Crystal record: AlNbSe2Te2 (P-6m2)

This crystal was modelled from InNbSe2Te2 (P-6m2; itself made from WSe2 by substitution) by replacing In by Al.

r2SCAN+D3(BJ): meta-GGA DFT (VASP), gave the structure
rev-vdW-DF2: plane-wave DFT (VASP), relaxed for itself

Computing times, on virtual CPUs of a shared Intel Xeon server
Method | k-points | One run
r2SCAN+D3(BJ) (VASP) | 11×11×3 | not given
r2SCAN+D3(BJ) (GPAW) | 11×11×3 | 2.2 min on 2 CPUs
rev-vdW-DF2 (VASP) | 11×11×3 | not given
SCAN (GPAW) | 11×11×3 | 2.6 min on 2 CPUs
One run is the wall time to compute the 6-atom cell from scratch, at fixed geometry with those k-points, plus any analysis of its bands, orbitals and charges, which differs between methods.

A machine-learned potential finds that this structure, once disturbed, distorts and gains at least 93 meV per atom. The density of states is a broadened average over interpolated bands, and can be 20% or more from the value at the Fermi level itself.

The crystal is hexagonal (P-6m2). Its primitive cell in POSCAR format:
AlNbSe2Te2
1.0
3.6424 0 0
-1.8212 3.1544 0
0 0 12.5279
Se Nb Al Te
2 1 1 2
Direct
0.6667 0.3333 0.119
0.6667 0.3333 0.881
0.6667 0.3333 0.5
0.3333 0.6667 0
0.3333 0.6667 0.6464
0.3333 0.6667 0.3536

Method | Formation energy (eV/atom) | Volume per atom (Å³) | Density of states at E_F (states/eV per atom)
r2SCAN+D3(BJ) | −0.471 | 23.99 | 1.07
rev-vdW-DF2 | −0.415 | 23.91 | 1.13

It has no band gap in r2SCAN+D3(BJ), and the states at the Fermi level are mainly Se p and Nb d.